Relaxed structures: YTaO4

Films of YTaO4 with (010) faces were cut to different thicknesses. Each has the bulk's composition, and bare surfaces. The in-plane lattice was held at the bulk's, and all atoms relaxed.

The (010) surface of YTaO4 (P2/c), 11.1 Å film, relaxed in PBE (GPAW):
24
Lattice="5.3249 -0.0033 0 -0.5815 5.11 0 0 0 23.1018" pbc="T T F"
O 2.732 1.433 6.493
O 4.674 3.672 6.493
Y 1.331 -0.001 7.43
Ta 3.703 2.552 7.61
O 5.14 1.345 8.33
O 2.266 3.76 8.33
O 2.495 1.376 9.19
O -0.414 3.732 9.19
Ta 1.04 2.554 9.843
Y 3.994 -0.003 10.257
O 0.355 1.278 11.039
O 1.726 3.83 11.039
O 3.018 1.277 12.063
O 4.388 3.828 12.063
Y 1.331 -0.001 12.845
Ta 3.703 2.552 13.258
O 5.158 1.374 13.911
O 2.248 3.73 13.911
O 2.478 1.346 14.772
O -0.397 3.762 14.772
Ta 1.04 2.554 15.492
Y 3.994 -0.003 15.671
O 0.07 1.435 16.609
O 2.011 3.673 16.609
